Relaxed structures: CdZnO2

In CdZnO2, one Zn atom in 9 was replaced by Cu, Ga or In. All runs used one cell of 36 atoms, in which the atoms and the lattice relaxed.

Cu substituting for Zn in CdZnO2 (P3m1), 1 in 9, spin-polarized, relaxed in PBEsol:
{"group": "R3m", "cell": {"a": 10.125, "c": 16.772}, "sites": [["Cd", "9b", 0.1108, 0.2215, 0.3355], ["Cd", "9b", 0.1108, 0.2217, 0.6705], ["Cd", "9b", 0.111, 0.2219, 0.0044], ["Cu", "3a", 0, 0, 0.166], ["O", "3a", 0, 0, 0.2778], ["O", "3a", 0, 0, 0.6155], ["O", "3a", 0, 0, 0.95], ["O", "9b", 0.1086, 0.5543, 0.8015], ["O", "9b", 0.111, 0.2219, 0.8009], ["O", "9b", 0.111, 0.222, 0.4659], ["O", "18c", 0.0007, 0.3338, 0.6162], ["Zn", "3a", 0, 0, 0.5002], ["Zn", "3a", 0, 0, 0.8346], ["Zn", "18c", 0.0004, 0.3334, 0.5007]]}

Ga substituting for Zn in CdZnO2 (P3m1), 1 in 9, relaxed in PBEsol:
{"group": "R3m", "cell": {"a": 10.091, "c": 16.938}, "sites": [["Cd", "9b", 0.1109, 0.5554, 0.3365], ["Cd", "9b", 0.1109, 0.2217, 0.0032], ["Cd", "9b", 0.1109, 0.5555, 0.0045], ["Ga", "3a", 0, 0, 0.1684], ["O", "3a", 0, 0, 0.2775], ["O", "3a", 0, 0, 0.6156], ["O", "3a", 0, 0, 0.9481], ["O", "9b", 0.1046, 0.2093, 0.1351], ["O", "9b", 0.1109, 0.5554, 0.4662], ["O", "9b", 0.111, 0.5555, 0.1335], ["O", "18c", 0.0014, 0.3347, 0.9487], ["Zn", "3a", 0, 0, 0.5017], ["Zn", "3a", 0, 0, 0.8335], ["Zn", "18c", 0.0029, 0.336, 0.5014]]}

In substituting for Zn in CdZnO2 (P3m1), 1 in 9, relaxed in PBEsol:
{"group": "R3m", "cell": {"a": 10.175, "c": 16.95}, "sites": [["Cd", "9b", 0.1061, 0.5531, 0.0061], ["Cd", "9b", 0.1089, 0.5545, 0.6661], ["Cd", "9b", 0.1108, 0.5554, 0.337], ["In", "3a", 0, 0, 0.1668], ["O", "3a", 0, 0, 0.2881], ["O", "3a", 0, 0, 0.6171], ["O", "3a", 0, 0, 0.9489], ["O", "9b", 0.1032, 0.5516, 0.798], ["O", "9b", 0.1105, 0.2209, 0.468], ["O", "9b", 0.1109, 0.5554, 0.4673], ["O", "18c", 0.0021, 0.3336, 0.2819], ["Zn", "3a", 0, 0, 0.5028], ["Zn", "3a", 0, 0, 0.8336], ["Zn", "18c", 0.0052, 0.3345, 0.501]]}
